Relaxed structures: Ga3Al2As2Sb3

Films of Ga3Al2As2Sb3 with (100) faces were cut to different thicknesses. Each has the bulk's composition, and bare surfaces. Indices refer to the conventional cell of the ordered crystal (I-4m2). The in-plane lattice was held at the bulk's, and all atoms relaxed.

The (100) surface of Ga3Al2As2Sb3 (I-4m2), 4.2 Å film, relaxed in HSE06 (VASP) (doubtful: the cells may differ in a second way, such as a distortion that only some of them made, so their differences needn't come from the stated change):
20
Lattice="4.2195 0 0 0 29.7434 0 0 0 15.1081" pbc="T T F"
Sb 0 1.652 5.8
Sb 0 7.642 6.034
Sb 0 13.801 6.159
As 0 19.438 6.631
As 0 25.557 6.601
Al 2.11 2.747 6.924
Ga 2.11 8.749 7.116
Ga 2.11 14.742 7.406
Ga 2.11 20.43 7.501
Al 2.11 26.522 7.457
Ga 0 5.559 7.607
Al 0 11.651 7.651
Ga 0 29.614 7.703
Ga 0 23.621 7.993
Al 0 17.619 8.185
As 2.11 4.566 8.477
As 2.11 10.685 8.507
Sb 2.11 28.673 8.949
Sb 2.11 22.514 9.074
Sb 2.11 16.524 9.308

The (100) surface of Ga3Al2As2Sb3 (I-4m2), 4.2 Å film, relaxed in PBEsol (VASP) (doubtful: the cells may differ in a second way, such as a distortion that only some of them made, so their differences needn't come from the stated change):
20
Lattice="4.216 0 0 0 29.6273 0 0 0 15.1081" pbc="T T F"
Sb 0 1.888 5.606
Sb 0 7.351 6.217
Sb 0 14.037 6.325
As 0 19.146 6.344
As 0 25.483 6.832
Al 2.108 2.752 6.949
Ga 2.108 8.562 7.154
Ga 2.108 20.135 7.246
Ga 0 0.064 7.467
Al 0 11.684 7.504
Ga 2.108 14.878 7.641
Al 2.108 26.498 7.604
Ga 0 5.321 7.862
Ga 0 23.376 7.955
Al 0 17.566 8.159
As 2.108 10.67 8.276
As 2.108 4.333 8.764
Sb 2.108 28.85 8.784
Sb 2.108 22.164 8.891
Sb 2.108 16.701 9.503

The (100) surface of Ga3Al2As2Sb3 (I-4m2), 4.2 Å film, relaxed in r2SCAN (VASP) (doubtful: the cells may differ in a second way, such as a distortion that only some of them made, so their differences needn't come from the stated change):
20
Lattice="4.2222 0 0 0 29.7235 0 0 0 15.1081" pbc="T T F"
Sb 0 1.72 5.74
Sb 0 7.546 6.136
Sb 0 13.884 6.21
As 0 19.342 6.524
As 0 25.56 6.673
Al 2.111 2.762 6.921
Ga 2.111 8.689 7.162
Ga 2.111 20.345 7.377
Ga 2.111 14.803 7.466
Al 2.111 26.534 7.49
Al 0 11.673 7.618
Ga 0 29.664 7.642
Ga 0 5.484 7.731
Ga 0 23.551 7.946
Al 0 17.624 8.188
As 2.111 10.698 8.435
As 2.111 4.48 8.584
Sb 2.111 28.746 8.898
Sb 2.111 22.408 8.972
Sb 2.111 16.582 9.368

The (100) surface of Ga3Al2As2Sb3 (I-4m2), 6.3 Å film, relaxed in HSE06 (VASP) (doubtful: the cells may differ in a second way, such as a distortion that only some of them made, so their differences needn't come from the stated change):
30
Lattice="4.2195 0 0 0 29.7434 0 0 0 17.2163" pbc="T T F"
Sb 0 1.616 6.17
Sb 0 7.393 6.186
Sb 0 13.162 6.183
As 0 19.309 6.379
As 0 25.304 6.359
Al 2.11 2.958 6.942
Ga 2.11 8.735 6.942
Ga 2.11 14.524 6.9
Ga 2.11 20.513 6.916
Al 2.11 26.482 6.897
Ga 0 0.418 8.608
As 2.11 4.752 8.608
Ga 0 6.174 8.608
As 2.11 10.54 8.608
Al 0 11.934 8.608
Sb 2.11 16.554 8.608
Al 0 18.192 8.608
Sb 2.11 22.57 8.608
Ga 0 24.197 8.608
Sb 2.11 28.525 8.608
Al 2.11 2.958 10.275
Ga 2.11 8.735 10.275
Ga 2.11 14.524 10.317
Ga 2.11 20.513 10.3
Al 2.11 26.482 10.319
As 0 19.309 10.837
As 0 25.304 10.857
Sb 0 1.616 11.046
Sb 0 7.393 11.03
Sb 0 13.162 11.033

The (100) surface of Ga3Al2As2Sb3 (I-4m2), 6.3 Å film, relaxed in PBEsol (VASP) (doubtful: the cells may differ in a second way, such as a distortion that only some of them made, so their differences needn't come from the stated change):
30
Lattice="4.216 0 0 0 29.6273 0 0 0 17.2163" pbc="T T F"
Sb 0 1.607 6.166
Sb 0 7.362 6.18
Sb 0 13.102 6.175
As 0 19.22 6.365
As 0 25.183 6.353
Ga 2.108 14.444 6.926
Ga 2.108 20.411 6.937
Al 2.108 26.367 6.919
Al 2.108 2.955 6.958
Ga 2.108 8.696 6.951
Ga 0 0.453 8.608
As 2.108 4.772 8.608
Ga 0 6.197 8.608
As 2.108 10.505 8.608
Al 0 11.904 8.608
Sb 2.108 16.49 8.608
Al 0 18.14 8.608
Sb 2.108 22.482 8.608
Ga 0 24.113 8.608
Sb 2.108 28.439 8.608
Al 2.108 2.955 10.258
Ga 2.108 8.696 10.265
Ga 2.108 14.444 10.29
Ga 2.108 20.411 10.279
Al 2.108 26.367 10.297
As 0 19.22 10.851
As 0 25.183 10.863
Sb 0 7.362 11.037
Sb 0 13.102 11.041
Sb 0 1.607 11.051

The (100) surface of Ga3Al2As2Sb3 (I-4m2), 6.3 Å film, relaxed in r2SCAN (VASP) (doubtful: the cells may differ in a second way, such as a distortion that only some of them made, so their differences needn't come from the stated change):
30
Lattice="4.2222 0 0 0 29.7235 0 0 0 17.2163" pbc="T T F"
Sb 0 1.627 6.169
Sb 0 7.39 6.179
Sb 0 13.143 6.183
As 0 19.293 6.381
As 0 25.289 6.361
Al 2.111 2.976 6.935
Ga 2.111 8.729 6.931
Ga 2.111 14.495 6.908
Ga 2.111 20.491 6.918
Al 2.111 26.466 6.889
Ga 0 0.43 8.608
As 2.111 4.763 8.608
Ga 0 6.19 8.608
As 2.111 10.519 8.608
Al 0 11.907 8.608
Sb 2.111 16.532 8.608
Al 0 18.175 8.608
Sb 2.111 22.552 8.608
Ga 0 24.18 8.608
Sb 2.111 28.513 8.608
Al 2.111 2.976 10.281
Ga 2.111 8.729 10.285
Ga 2.111 14.495 10.308
Ga 2.111 20.491 10.298
Al 2.111 26.466 10.327
As 0 19.293 10.835
As 0 25.289 10.855
Sb 0 1.627 11.047
Sb 0 7.39 11.037
Sb 0 13.143 11.034

The (100) surface of Ga3Al2As2Sb3 (I-4m2), 8.4 Å film, relaxed in HSE06 (VASP) (doubtful: the cells may differ in a second way, such as a distortion that only some of them made, so their differences needn't come from the stated change):
40
Lattice="4.2195 0 0 0 29.7434 0 0 0 19.3244" pbc="T T F"
As 0 25.355 5.936
As 0 19.105 6.099
Sb 0 1.927 6.171
Sb 0 12.934 6.418
Sb 0 7.48 6.611
Ga 2.11 20.299 6.647
Al 2.11 26.46 6.617
Ga 2.11 14.302 7.136
Al 2.11 3.06 7.248
Ga 2.11 8.728 7.534
Ga 0 24.033 8.024
Sb 2.11 22.445 8.165
Ga 0 0.308 8.298
Al 0 18.037 8.319
Sb 2.11 28.451 8.347
Sb 2.11 16.452 8.638
Ga 0 6.098 8.902
Al 0 11.866 8.882
As 2.11 4.703 9.039
As 2.11 10.52 9.177
As 0 25.392 10.147
As 0 19.575 10.286
Ga 2.11 20.969 10.422
Al 2.11 26.738 10.443
Sb 0 1.58 10.686
Al 2.11 3.165 11.005
Sb 0 13.579 10.978
Ga 2.11 15.18 11.026
Sb 0 7.574 11.16
Ga 2.11 9.161 11.3
Ga 0 23.599 11.79
Al 0 17.932 12.077
Ga 0 29.174 12.189
Ga 0 5.428 12.678
Al 0 11.588 12.707
Sb 2.11 22.352 12.713
Sb 2.11 27.806 12.907
As 2.11 4.233 13.225
Sb 2.11 16.798 13.154
As 2.11 10.483 13.388

The (100) surface of Ga3Al2As2Sb3 (I-4m2), 8.4 Å film, relaxed in PBEsol (VASP) (doubtful: the cells may differ in a second way, such as a distortion that only some of them made, so their differences needn't come from the stated change):
40
Lattice="4.216 0 0 0 29.6273 0 0 0 19.3244" pbc="T T F"
As 0 25.243 5.896
As 0 19.002 6.078
Sb 0 1.947 6.154
Sb 0 12.856 6.455
Sb 0 7.462 6.646
Al 2.108 26.343 6.612
Ga 2.108 20.185 6.652
Ga 2.108 14.211 7.195
Al 2.108 3.059 7.272
Ga 2.108 8.695 7.585
Ga 0 23.936 7.984
Sb 2.108 22.356 8.127
Ga 0 0.335 8.273
Al 0 17.969 8.316
Sb 2.108 28.367 8.309
Sb 2.108 16.382 8.659
Ga 0 6.096 8.937
Al 0 11.825 8.935
As 2.108 4.711 9.062
As 2.108 10.48 9.233
As 0 25.294 10.092
As 0 19.524 10.263
Ga 2.108 20.91 10.387
Al 2.108 26.639 10.39
Sb 0 1.569 10.666
Al 2.108 3.155 11.008
Sb 0 13.553 11.016
Ga 2.108 15.149 11.051
Sb 0 7.542 11.197
Ga 2.108 9.122 11.34
Ga 0 23.508 11.739
Al 0 17.873 12.053
Ga 0 29.025 12.129
Ga 0 5.372 12.672
Al 0 11.529 12.712
Sb 2.108 22.276 12.679
Sb 2.108 27.67 12.87
As 2.108 4.188 13.246
Sb 2.108 16.761 13.171
As 2.108 10.43 13.428

The (100) surface of Ga3Al2As2Sb3 (I-4m2), 8.4 Å film, relaxed in r2SCAN (VASP) (doubtful: the cells may differ in a second way, such as a distortion that only some of them made, so their differences needn't come from the stated change):
40
Lattice="4.2222 0 0 0 29.7235 0 0 0 19.3244" pbc="T T F"
As 0 25.338 5.923
As 0 19.08 6.103
Sb 0 1.934 6.174
Sb 0 12.909 6.432
Sb 0 7.483 6.632
Ga 2.111 20.269 6.641
Al 2.111 26.444 6.587
Ga 2.111 14.278 7.132
Al 2.111 3.082 7.235
Ga 2.111 8.729 7.549
Ga 0 24.017 8.007
Sb 2.111 22.43 8.137
Ga 0 0.314 8.304
Al 0 18.022 8.325
Sb 2.111 28.438 8.319
Sb 2.111 16.431 8.628
Ga 0 6.102 8.924
Al 0 11.854 8.908
As 2.111 4.707 9.04
As 2.111 10.511 9.196
As 0 25.373 10.129
As 0 19.569 10.285
Ga 2.111 20.964 10.4
Al 2.111 26.715 10.416
Sb 0 1.569 10.697
Al 2.111 3.16 10.999
Sb 0 13.576 11.005
Ga 2.111 15.176 11.02
Sb 0 7.568 11.187
Ga 2.111 9.155 11.317
Ga 0 23.59 11.775
Al 0 17.944 12.089
Ga 0 29.14 12.193
Ga 0 5.408 12.683
Al 0 11.582 12.737
Sb 2.111 22.345 12.693
Sb 2.111 27.77 12.893
Sb 2.111 16.796 13.15
As 2.111 4.219 13.222
As 2.111 10.476 13.401
